Pb2ZnBr6 (I4/mmm)

Pb2ZnBr6 was derived from Ba2CaCl6 (I4/mmm; itself made from Ba2ZnF6 by substitution) by replacing Ba by Pb, then replacing Ca by Zn, then replacing Cl by Br.

Structure relaxed by rVV10 in the program VASP. Relaxed separately: r2SCAN+rVV10 (our DFT code) and LDA (our DFT code).

Computing times, on virtual CPUs of a shared Intel Xeon (Granite Rapids) server
Method | k-points | One run
rVV10 (VASP) | 5×5×5 | not given
LDA (our DFT code) | 5×5×5 | 20 s on 1 CPU
r2SCAN+rVV10 (our DFT code) | 5×5×5 | 60 s on 1 CPU
One run is the wall time to compute the 9-atom cell from scratch, at fixed geometry with those k-points, plus any analysis of its bands, orbitals and charges, which differs between methods.

A machine-learned potential finds that this structure, once disturbed, distorts and gains at least 164 meV per atom. Spin-orbit coupling is left out of the properties listed below, though the crystal holds Pb. The geometry comes from the rVV10 functional, which tends to make lattice constants too large, by up to about 3%.

The crystal is tetragonal (I4/mmm). Its primitive cell in extended XYZ format, in Å:
9
Lattice="0 -5.1623 0 -5.1623 0 0 2.5811 -2.5811 -9.8835" pbc="T T T"
Br 0 -5.162 -7.336
Br -2.581 -2.581 -2.548
Br 0 -2.581 0
Br 0 -2.581 -4.942
Br -2.581 -5.162 -4.942
Br -2.581 0 0
Zn -2.581 -2.581 0
Pb 0 -5.162 -3.049
Pb -2.581 -2.581 -6.835

Zn has 6 Br at 2.55 to 2.58 Å; Pb has 4 Br at 3.20 Å.

At 0 K, rVV10 in our DFT code finds it unstable, with imaginary vibration at the zone centre (down to 51i cm⁻¹).

Band gap (eV): r2SCAN+rVV10 gives 1.52, LDA gives 1.00
Volume per atom (Å³): rVV10 gives 29.27, r2SCAN+rVV10 gives 28.01, LDA gives 26.18
Harmonic-mean electron mass (m_e): LDA gives 0.264
Harmonic-mean hole mass (m_e): LDA gives 0.88
Highest TO phonon at Γ (cm⁻¹): LDA gives 209